Relaxed structures: Ba3SrO4

The amount of S in Ba3SrO4 was varied, by putting it in place of one O atom (next to 4 Ba and 2 Sr) in cells of 32, 16 and 8 atoms. In each cell the atoms and the lattice relaxed.

S substituting for O (next to 4 Ba and 2 Sr) in Ba3SrO4 (Cmmm), 6.25% S, relaxed in HSE06 (VASP):
{"group": "Imm2", "cell": {"a": 11.041, "b": 15.525, "c": 7.784}, "sites": [["Ba", "4c", 0.2321, 0.5, 0.2579], ["Ba", "4c", 0.246, 0, 0.256], ["Ba", "4d", 0, 0.131, 0.0207], ["Ba", "4d", 0, 0.3748, 0.9929], ["Ba", "8e", 0.2456, 0.2462, 0.7499], ["O", "2a", 0, 0, 0.2419], ["O", "2b", 0, 0.5, 0.2593], ["O", "2b", 0, 0.5, 0.7439], ["O", "4d", 0, 0.2536, 0.734], ["O", "4d", 0, 0.2541, 0.2612], ["O", "8e", 0.2429, 0.3749, 0.5023], ["O", "8e", 0.2485, 0.1286, 0.4933], ["S", "2a", 0, 0, 0.7347], ["Sr", "4d", 0, 0.1376, 0.4901], ["Sr", "4d", 0, 0.3754, 0.5062]]}

S substituting for O (next to 4 Ba and 2 Sr) in Ba3SrO4 (Cmmm), 6.25% S, relaxed in PBEsol (VASP):
{"group": "Imm2", "cell": {"a": 10.952, "b": 15.415, "c": 7.726}, "sites": [["Ba", "4c", 0.2325, 0.5, 0.2597], ["Ba", "4c", 0.2457, 0, 0.2579], ["Ba", "4d", 0, 0.1312, 0.021], ["Ba", "4d", 0, 0.375, 0.9946], ["Ba", "8e", 0.2456, 0.246, 0.7509], ["O", "2a", 0, 0, 0.2392], ["O", "2b", 0, 0.5, 0.255], ["O", "2b", 0, 0.5, 0.7416], ["O", "4d", 0, 0.2536, 0.7322], ["O", "4d", 0, 0.2553, 0.2607], ["O", "8e", 0.2434, 0.3752, 0.5023], ["O", "8e", 0.2477, 0.1289, 0.4927], ["S", "2a", 0, 0, 0.7334], ["Sr", "4d", 0, 0.1382, 0.4904], ["Sr", "4d", 0, 0.3756, 0.5071]]}

S substituting for O (next to 4 Ba and 2 Sr) in Ba3SrO4 (Cmmm), 6.25% S, relaxed in r2SCAN (VASP):
{"group": "Imm2", "cell": {"a": 11.062, "b": 15.546, "c": 7.798}, "sites": [["Ba", "4c", 0.232, 0.5, 0.2565], ["Ba", "4c", 0.2461, 0, 0.2549], ["Ba", "4d", 0, 0.1316, 0.0208], ["Ba", "4d", 0, 0.3749, 0.9928], ["Ba", "8e", 0.2456, 0.2461, 0.7499], ["O", "2a", 0, 0, 0.2439], ["O", "2b", 0, 0.5, 0.2608], ["O", "2b", 0, 0.5, 0.7433], ["O", "4d", 0, 0.2534, 0.7343], ["O", "4d", 0, 0.2551, 0.2621], ["O", "8e", 0.2428, 0.3749, 0.5026], ["O", "8e", 0.2477, 0.1284, 0.4933], ["S", "2a", 0, 0, 0.7354], ["Sr", "4d", 0, 0.1373, 0.4895], ["Sr", "4d", 0, 0.3756, 0.5057]]}

S substituting for O (next to 4 Ba and 2 Sr) in Ba3SrO4 (Cmmm), 12.5% S, relaxed in HSE06 (VASP):
16
Lattice="0 0 7.8708 3.9314 -5.5903 3.9354 3.9314 5.5903 3.9354" pbc="T T T"
Sr 3.946 0 4.094
Ba 5.843 -2.655 5.903
O 2.157 0 5.903
O 5.772 0 5.903
Ba 5.843 2.655 5.903
Sr 3.946 0 7.712
O 3.966 -2.752 7.839
Ba 7.73 0 7.822
O 3.966 2.752 7.839
Ba 5.854 -2.782 9.839
S 2.073 0 9.839
O 6.019 0 9.839
Ba 5.854 2.782 9.839
O 3.966 -2.752 11.838
O 3.966 2.752 11.838
Ba 7.73 0 11.855

S substituting for O (next to 4 Ba and 2 Sr) in Ba3SrO4 (Cmmm), 12.5% S, relaxed in PBEsol (VASP):
16
Lattice="0 0 7.8116 3.902 -5.5399 3.9058 3.902 5.5399 3.9058" pbc="T T T"
Sr 3.915 0 4.062
Ba 5.797 -2.628 5.859
O 2.146 0 5.859
O 5.723 0 5.859
Ba 5.797 2.628 5.859
Sr 3.915 0 7.656
O 3.942 -2.726 7.775
Ba 7.669 0 7.757
O 3.942 2.726 7.775
Ba 5.804 -2.758 9.765
S 2.052 0 9.765
O 5.984 0 9.765
Ba 5.804 2.758 9.765
O 3.942 -2.726 11.754
Ba 7.669 0 11.772
O 3.942 2.726 11.754

S substituting for O (next to 4 Ba and 2 Sr) in Ba3SrO4 (Cmmm), 12.5% S, relaxed in r2SCAN (VASP):
16
Lattice="0 0 7.8773 3.9377 -5.5992 3.9387 3.9377 5.5992 3.9387" pbc="T T T"
O 3.969 -2.752 3.971
O 3.969 2.752 3.971
Sr 3.961 0 4.09
Ba 5.862 -2.657 5.908
O 2.152 0 5.908
O 5.772 0 5.908
Ba 5.862 2.657 5.908
Sr 3.961 0 7.726
O 3.969 -2.752 7.845
Ba 7.745 0 7.82
O 3.969 2.752 7.845
Ba 5.869 -2.79 9.847
S 2.072 0 9.847
O 6.007 0 9.847
Ba 5.869 2.79 9.847
Ba 7.745 0 11.874

S substituting for O (next to 4 Ba and 2 Sr) in Ba3SrO4 (Cmmm), 25% S, relaxed in HSE06 (VASP):
8
Lattice="0 0 3.9277 3.9412 -5.9234 0 4.0204 5.9798 0" pbc="T T T"
Ba 5.847 -2.819 1.95
S 2.14 -0.013 1.95
O 5.901 0.032 1.95
Ba 5.987 2.962 1.95
O 4.02 -3.283 3.914
Ba 7.781 0.143 3.914
Sr 4.208 0.352 3.914
O 4.104 2.794 3.914

S substituting for O (next to 4 Ba and 2 Sr) in Ba3SrO4 (Cmmm), 25% S, relaxed in PBEsol (VASP):
8
Lattice="0 0 3.9 3.9039 -5.8372 0 3.9999 5.9044 0" pbc="T T T"
Ba 5.786 -2.76 1.936
S 2.129 -0.003 1.936
O 5.858 0.048 1.936
Ba 5.957 2.923 1.936
O 3.989 -3.243 3.886
Ba 7.727 0.113 3.886
Sr 4.176 0.357 3.886
O 4.076 2.786 3.886

S substituting for O (next to 4 Ba and 2 Sr) in Ba3SrO4 (Cmmm), 25% S, relaxed in r2SCAN (VASP):
8
Lattice="0 0 3.9436 3.9325 -5.8734 0 4.0534 5.9573 0" pbc="T T T"
Ba 5.833 -2.771 1.958
S 2.172 -0.001 1.958
O 5.917 0.073 1.958
Ba 6.058 2.94 1.958
O 3.994 -3.266 3.93
Ba 7.819 0.08 3.93
Sr 4.227 0.397 3.93
O 4.089 2.853 3.93
